Relaxed structures: Y6Sb2As3Te

In Y6Sb2As3Te, one Sb atom in 6 was replaced by Mn, Mo or W. All runs used one cell of 36 atoms, in which the atoms and the lattice relaxed.

Y6Sb2As3Te (P-1), relaxed in PBEsol:
{"group": "P-1", "cell": {"a": 4.171, "b": 8.425, "c": 9.39, "alpha": 76.27, "beta": 77.22, "gamma": 89.97}, "sites": [["As", "1a", 0, 0, 0], ["As", "2i", 0.3345, 0.6663, 0.331], ["Sb", "2i", 0.3339, 0.1678, 0.3324], ["Te", "1c", 0, 0.5, 0], ["Y", "2i", 0.1629, 0.0929, 0.6742], ["Y", "2i", 0.1725, 0.5744, 0.6549], ["Y", "2i", 0.4963, 0.7665, 0.0078]]}

Mn substituting for Sb in Y6Sb2As3Te (P-1), 1 in 6, spin-polarized, relaxed in PBEsol (doubtful: the result may have an error that comes from the set-up or the analysis):
36
Lattice="-2.1629 4.156 8.1292 -7.0539 2.0814 -7.9973 -9.2132 -6.232 0.1336" pbc="T T T"
Sb -10.454 -0.028 -6.587
As -13.967 -2.042 -5.096
Y -11.172 -2.104 -4.524
Te -8.115 2.098 -3.888
Y -5.102 2.101 -3.278
Y -14.295 0.026 -3.187
As -11.488 -4.189 -2.583
As -11.511 -0.023 -2.535
Y -8.721 -4.188 -1.728
Y -8.754 -0.002 -1.75
Y -8.719 4.2 -1.743
Sb -5.79 -0.007 -1.221
Sb -14.885 -1.958 -0.966
Y -11.855 -2.198 -0.657
Y -2.799 -0.005 -0.722
Y -11.845 2.214 -0.69
As -0.079 -0.005 0.034
As -9.152 2.098 0.147
As -9.151 -2.088 0.156
Mn -13.315 0.013 0.484
Y -6.391 -2.084 0.913
Y -6.399 2.095 0.913
Y -15.893 -0.006 1.18
Sb -3.407 2.088 1.399
Y -9.652 0.008 1.997
Y -9.658 -4.137 2.074
Y -9.658 4.135 2.083
As -6.918 0.004 2.832
As -6.923 4.123 2.919
Y -4.09 -0.004 3.499
Y -13.332 -2.038 3.561
Te -10.297 -2.035 4.187
Te -10.3 2.024 4.213
Y -7.259 2.042 4.841
As -4.432 2.147 5.39
Sb -7.831 -0.106 7.046

Mo substituting for Sb in Y6Sb2As3Te (P-1), 1 in 6, spin-polarized, relaxed in PBEsol (doubtful: the result may have an error that comes from the set-up or the analysis):
36
Lattice="-2.2016 4.109 8.195 -7.0276 2.0638 -8.0239 -9.2231 -6.1641 0.1777" pbc="T T T"
Sb -10.429 -0.091 -6.641
As -13.99 -1.998 -5.028
Y -11.157 -2.19 -4.598
Te -8.102 2.09 -3.891
Y -5.099 2.097 -3.233
Y -14.269 0.044 -3.148
As -11.43 -0.037 -2.662
As -11.501 -4.129 -2.512
Y -8.716 -0.001 -1.751
Y -8.728 -4.142 -1.69
Y -8.724 4.159 -1.71
Sb -5.778 -0.009 -1.18
Sb -14.879 -1.884 -0.864
Y -2.794 -0.014 -0.724
Y -11.838 2.043 -0.698
Y -11.854 -2.013 -0.632
As -0.08 -0.005 0.035
As -9.149 -2.05 0.191
As -9.152 2.065 0.18
Mo -13.404 0.04 0.706
Y -6.411 -2.064 0.973
Y -6.418 2.077 0.972
Y -15.896 -0.004 1.35
Sb -3.411 2.121 1.38
Y -9.821 0.006 2.032
Y -9.685 -4.081 2.127
Y -9.683 4.087 2.131
As -6.969 0.007 2.877
As -6.973 4.058 3.023
Y -4.099 0.01 3.481
Y -13.362 -1.938 3.601
Te -10.317 -2.018 4.279
Te -10.317 1.997 4.298
Y -7.275 1.996 4.928
As -4.447 2.116 5.43
Sb -7.858 -0.139 7.165

Mo substituting for Sb in Y6Sb2As3Te (P-1), 1 in 6, spin-polarized, relaxed in r2SCAN (doubtful):
36
Lattice="-2.1993 4.2169 8.2359 -7.1446 2.1118 -8.0942 -9.3399 -6.3228 0.1431" pbc="T T T"
Sb -10.583 -0.017 -6.672
As -14.189 -2.056 -5.121
Y -11.333 -2.223 -4.698
Te -8.219 2.138 -3.929
Y -5.174 2.141 -3.28
Y -14.464 0.032 -3.204
As -11.647 -4.242 -2.608
As -11.632 -0.03 -2.624
Y -8.866 -0.004 -1.779
Y -8.844 -4.253 -1.74
Y -8.846 4.269 -1.75
Sb -5.867 -0.014 -1.232
Sb -15.087 -1.967 -0.95
Y -2.836 -0.006 -0.733
Y -12.007 2.184 -0.663
Y -12.013 -2.165 -0.648
As -0.07 -0.001 0.036
As -9.266 2.132 0.148
As -9.263 -2.122 0.153
Mo -13.471 0.014 0.689
Y -6.474 -2.115 0.928
Y -6.48 2.123 0.926
Y -16.072 -0.004 1.277
Sb -3.447 2.124 1.406
Y -9.874 0.006 1.989
Y -9.798 -4.196 2.1
Y -9.796 4.201 2.109
As -7.027 0.003 2.87
As -7.055 4.166 2.991
Y -13.539 -2.008 3.539
Y -4.147 0.009 3.525
Te -10.448 -2.063 4.246
Te -10.447 2.045 4.267
Y -7.351 2.058 4.917
As -4.497 2.174 5.461
Sb -7.942 -0.121 7.157

W substituting for Sb in Y6Sb2As3Te (P-1), 1 in 6, relaxed in PBEsol (doubtful: the result may have an error that comes from the set-up or the analysis):
36
Lattice="-2.1887 4.1179 8.1722 -7.0225 2.0609 -8.007 -9.212 -6.1803 0.1677" pbc="T T T"
Sb -10.419 -0.069 -6.636
As -13.975 -2.01 -5.026
Y -11.126 -2.24 -4.656
Te -8.094 2.088 -3.879
Y -5.087 2.102 -3.22
Y -14.247 0.034 -3.145
As -11.424 -0.051 -2.646
As -11.472 -4.157 -2.542
Y -8.701 -4.155 -1.691
Y -8.712 -0.01 -1.749
Y -8.691 4.165 -1.708
Sb -5.771 -0.012 -1.182
Sb -14.837 -1.89 -0.842
Y -11.831 -2.074 -0.651
Y -2.778 -0.014 -0.75
Y -11.812 2.087 -0.711
As -0.072 -0.006 0.042
As -9.144 -2.058 0.187
As -9.143 2.065 0.176
W -13.245 0.031 0.819
Y -6.415 -2.058 0.972
Y -6.417 2.063 0.977
Y -15.865 -0.013 1.337
Sb -3.401 2.086 1.365
Y -10.065 0.006 1.963
Y -9.67 -4.093 2.118
Y -9.665 4.09 2.127
As -6.979 0.003 2.874
As -6.959 4.063 3.011
Y -13.312 -1.896 3.479
Y -4.103 0.006 3.478
Te -10.294 -2.024 4.261
Te -10.288 1.995 4.285
Y -7.253 1.993 4.915
As -4.419 2.14 5.387
Sb -7.815 -0.154 7.174

W substituting for Sb in Y6Sb2As3Te (P-1), 1 in 6, relaxed in r2SCAN (doubtful: the result may have an error that comes from the set-up or the analysis):
36
Lattice="-2.1872 4.1949 8.2982 -7.1422 2.0688 -8.1484 -9.3404 -6.2794 0.126" pbc="T T T"
Sb -10.583 0.037 -6.724
As -14.156 -2.07 -5.195
Y -11.235 -2.441 -5.028
Te -8.206 2.139 -3.963
Y -5.153 2.127 -3.306
Y -14.407 0.02 -3.248
As -11.625 -4.219 -2.661
As -11.569 0.005 -2.735
Y -8.811 -4.232 -1.759
Y -8.845 0.009 -1.805
Y -8.844 4.212 -1.729
Sb -5.862 0.001 -1.234
Sb -15.058 -1.969 -0.968
Y -11.939 -2.095 -0.858
Y -2.833 0.038 -0.738
Y -12.039 2.078 -0.599
As -9.253 -2.092 0.125
As -0.071 0.009 0.051
As -9.29 2.083 0.174
Y -6.475 -2.055 0.95
W -13.341 -0.304 0.904
Y -6.506 2.112 0.968
Y -16.057 -0.058 1.281
Sb -3.439 2.318 1.352
Y -10.366 -0.052 1.922
Y -9.779 -4.132 2.09
Y -9.801 4.15 2.14
As -6.994 0.017 2.913
As -7.069 4.12 3.049
Y -4.138 0.091 3.55
Y -13.52 -1.987 3.636
Te -10.396 -2.067 4.305
Te -10.421 2.017 4.303
Y -7.336 2.028 4.977
As -4.494 2.155 5.568
Sb -7.905 -0.17 7.269
